Relaxed structures: BaLaAu2Sn2

A uniaxial stress strained BaLaAu2Sn2 along [0001]. Positive strain is tensile. The atoms and the rest of the lattice relaxed, so that the only stress is the imposed one.

BaLaAu2Sn2 (P-3m1), relaxed in TPSS (VASP):
{"group": "P-3m1", "cell": {"a": 4.88, "c": 8.293}, "sites": [["Au", "2d", "1/3", "2/3", 0.3006], ["Ba", "1a", 0, 0, 0], ["La", "1b", 0, 0, 0.5], ["Sn", "2d", "1/3", "2/3", 0.7122]]}

BaLaAu2Sn2 (P-3m1), +0.5% uniaxial strain along [0001], relaxed in r2SCAN (our DFT code):
{"group": "P-3m1", "cell": {"a": 4.818, "c": 8.652}, "sites": [["Au", "2d", "1/3", "2/3", 0.2917], ["Ba", "1a", 0, 0, 0], ["La", "1b", 0, 0, 0.5], ["Sn", "2d", "1/3", "2/3", 0.7212]]}

BaLaAu2Sn2 (P-3m1), +0.5% uniaxial strain along [0001], relaxed in PBEsol (our DFT code):
{"group": "P-3m1", "cell": {"a": 4.822, "c": 8.251}, "sites": [["Au", "2d", "1/3", "2/3", 0.2984], ["Ba", "1a", 0, 0, 0], ["La", "1b", 0, 0, 0.5], ["Sn", "2d", "1/3", "2/3", 0.7135]]}

BaLaAu2Sn2 (P-3m1), +1% uniaxial strain along [0001], relaxed in r2SCAN (our DFT code):
{"group": "P-3m1", "cell": {"a": 4.812, "c": 8.695}, "sites": [["Au", "2d", "1/3", "2/3", 0.2912], ["Ba", "1a", 0, 0, 0], ["La", "1b", 0, 0, 0.5], ["Sn", "2d", "1/3", "2/3", 0.7217]]}

BaLaAu2Sn2 (P-3m1), +1% uniaxial strain along [0001], relaxed in PBEsol (our DFT code):
{"group": "P-3m1", "cell": {"a": 4.816, "c": 8.292}, "sites": [["Au", "2d", "1/3", "2/3", 0.298], ["Ba", "1a", 0, 0, 0], ["La", "1b", 0, 0, 0.5], ["Sn", "2d", "1/3", "2/3", 0.7137]]}

BaLaAu2Sn2 (P-3m1), +1.5% uniaxial strain along [0001], relaxed in r2SCAN (our DFT code):
{"group": "P-3m1", "cell": {"a": 4.806, "c": 8.738}, "sites": [["Au", "2d", "1/3", "2/3", 0.2906], ["Ba", "1a", 0, 0, 0], ["La", "1b", 0, 0, 0.5], ["Sn", "2d", "1/3", "2/3", 0.7223]]}

BaLaAu2Sn2 (P-3m1), +1.5% uniaxial strain along [0001], relaxed in PBEsol (our DFT code):
{"group": "P-3m1", "cell": {"a": 4.811, "c": 8.333}, "sites": [["Au", "2d", "1/3", "2/3", 0.2976], ["Ba", "1a", 0, 0, 0], ["La", "1b", 0, 0, 0.5], ["Sn", "2d", "1/3", "2/3", 0.7139]]}

BaLaAu2Sn2 (P-3m1), +1.5% uniaxial strain along [0001], relaxed in TPSS (VASP):
{"group": "P-3m1", "cell": {"a": 4.863, "c": 8.418}, "sites": [["Au", "2d", "1/3", "2/3", 0.2992], ["Ba", "1a", 0, 0, 0], ["La", "1b", 0, 0, 0.5], ["Sn", "2d", "1/3", "2/3", 0.7127]]}

BaLaAu2Sn2 (P-3m1), +1.5% uniaxial strain along [0001], other dimensions held, relaxed in r2SCAN (our DFT code):
{"group": "P-3m1", "cell": {"a": 4.824, "c": 8.738}, "sites": [["Au", "2d", "1/3", "2/3", 0.292], ["Ba", "1a", 0, 0, 0], ["La", "1b", 0, 0, 0.5], ["Sn", "2d", "1/3", "2/3", 0.7214]]}

BaLaAu2Sn2 (P-3m1), +1.5% uniaxial strain along [0001], other dimensions held, relaxed in PBEsol (our DFT code):
{"group": "P-3m1", "cell": {"a": 4.828, "c": 8.333}, "sites": [["Au", "2d", "1/3", "2/3", 0.299], ["Ba", "1a", 0, 0, 0], ["La", "1b", 0, 0, 0.5], ["Sn", "2d", "1/3", "2/3", 0.7131]]}
